Relaxed structures: SrSe

Films of SrSe with (110) faces were cut to different thicknesses. Each has the bulk's composition, and bare surfaces. The in-plane lattice was held at the bulk's, and all atoms relaxed.

SrSe (Fm-3m), relaxed in PBEsol+D3(BJ) (VASP):
{"group": "Fm-3m", "cell": {"a": 6.12}, "sites": [["Se", "4b", 0, 0, 0.5], ["Sr", "4a", 0, 0, 0]]}

The (110) surface of SrSe (Fm-3m), 6.6 Å film, relaxed in r2SCAN (VASP):
6
Lattice="4.4388 0 0 0 6.2775 0 0 0 17.3884" pbc="T T F"
Se 2.219 0 6.487
Sr 2.219 3.139 6.614
Sr 0 0 8.694
Se 0 3.139 8.694
Sr 2.219 3.139 10.775
Se 2.219 0 10.901

The (110) surface of SrSe (Fm-3m), 8.8 Å film, relaxed in r2SCAN (VASP):
8
Lattice="4.4388 0 0 0 6.2775 0 0 0 19.5826" pbc="T T F"
Se 2.219 0 6.465
Sr 2.219 3.139 6.663
Sr 0 0 8.54
Se 0 3.139 8.676
Se 2.219 0 10.907
Sr 2.219 3.139 11.042
Sr 0 0 12.92
Se 0 3.139 13.118

The (110) surface of SrSe (Fm-3m), 8.8 Å film, relaxed in PBEsol (GPAW):
8
Lattice="4.3849 0 0 0 6.2013 0 0 0 19.5826" pbc="T T F"
Se 2.192 0 6.495
Sr 2.192 3.101 6.692
Sr 0 0 8.559
Se 0 3.101 8.693
Se 2.192 0 10.889
Sr 2.192 3.101 11.024
Sr 0 0 12.891
Se 0 3.101 13.088

The (110) surface of SrSe (Fm-3m), 11.0 Å film, relaxed in r2SCAN (VASP):
10
Lattice="4.4388 0 0 0 6.2775 0 0 0 21.7767" pbc="T T F"
Se 2.219 0 6.459
Sr 2.219 3.139 6.618
Sr 0 0 8.587
Se 0 3.139 8.655
Se 2.219 0 10.888
Sr 2.219 3.139 10.888
Se 0 3.139 13.122
Sr 0 0 13.19
Sr 2.219 3.139 15.158
Se 2.219 0 15.318

The (110) surface of SrSe (Fm-3m), 13.2 Å film, relaxed in r2SCAN (VASP):
12
Lattice="4.4388 0 0 0 6.2775 0 0 0 23.9709" pbc="T T F"
Se 2.219 0 6.441
Sr 2.219 3.139 6.62
Sr 0 0 8.547
Se 0 3.139 8.647
Se 2.219 0 10.871
Sr 2.219 3.139 10.934
Sr 0 0 13.037
Se 0 3.139 13.1
Se 2.219 0 15.324
Sr 2.219 3.139 15.424
Sr 0 0 17.351
Se 0 3.139 17.53

The (110) surface of SrSe (Fm-3m), 13.2 Å film, relaxed in PBEsol (GPAW):
12
Lattice="4.3849 0 0 0 6.2013 0 0 0 23.9709" pbc="T T F"
Se 2.192 0 6.495
Sr 2.192 3.101 6.673
Sr 0 0 8.589
Se 0 3.101 8.686
Se 2.192 0 10.881
Sr 2.192 3.101 10.945
Sr 0 0 13.026
Se 0 3.101 13.09
Se 2.192 0 15.284
Sr 2.192 3.101 15.382
Sr 0 0 17.298
Se 0 3.101 17.475

The (110) surface of SrSe (Fm-3m), 13.2 Å film, relaxed in PBEsol+D3(BJ) (VASP):
12
Lattice="4.3281 0 0 0 6.1209 0 0 0 23.9709" pbc="T T F"
Se 2.164 0 6.529
Sr 2.164 3.06 6.705
Sr 0 0 8.633
Se 0 3.06 8.73
Se 2.164 0 10.89
Sr 2.164 3.06 10.955
Sr 0 0 13.016
Se 0 3.06 13.081
Se 2.164 0 15.241
Sr 2.164 3.06 15.338
Sr 0 0 17.266
Se 0 3.06 17.442
